Orthorhombic Cr2Co2AlGa from first principles

This crystal was derived from CrMnAl (I4mm) by replacing Mn by Co, then making a 2 + 2 superlattice of Al and Ga (110) planes.

PBEsol: plane-wave DFT (VASP), gave the structure
MACE-MPA-0: machine-learned potential, relaxed for itself

Computing times, on virtual CPUs of a shared AMD EPYC server
Method | k-points | One run
PBEsol (VASP) | 9×9×5 | 3.7 min on 16 CPUs
MACE-MPA-0 | n/a | under 1 s on 1 CPU
One run is the wall time to compute the 12-atom cell from scratch, at fixed geometry with those k-points, plus any analysis of its bands, orbitals and charges, which differs between methods.

The density of states is a broadened average over interpolated bands, and can be 20% or more from the value at the Fermi level itself. The spins were started parallel, and another order may lie lower.

The crystal is orthorhombic (Aem2). Its primitive cell in extended XYZ format, in Å:
12
Lattice="1.3101 -3.47 0 -5.3422 -0.0346 0 0 0 -7.4205" pbc="T T T"
Ga -2.943 -1.111 -0.014
Ga -2.288 -2.846 -5.551
Al -2.917 -1.101 -3.707
Al -2.262 -2.836 -1.858
Cr -3.995 -3.49 -7.413
Cr -3.997 -3.492 -3.713
Cr -4.653 -1.757 -1.852
Cr -4.65 -1.755 -5.573
Co -0.722 -2.255 -7.416
Co -0.717 -2.253 -3.713
Co -1.372 -0.518 -1.853
Co -1.377 -0.52 -5.57

Property | Method and value
Formation energy (eV/atom) | PBEsol gives −0.151, MACE-MPA-0 gives −0.099
Spin moment per atom (μB) | PBEsol gives 0.03
Volume per atom (Å³) | PBEsol gives 11.49, MACE-MPA-0 gives 11.75
Bulk modulus (GPa) | MACE-MPA-0 gives 136
Density of states within 0.4 eV of E_F (states/eV per atom) | PBEsol gives 0.91

It has no band gap in PBEsol, and the states at the Fermi level are mainly Cr d and Co d.

At 0 K, MACE-MPA-0 finds no imaginary vibration in a supercell of 48 atoms.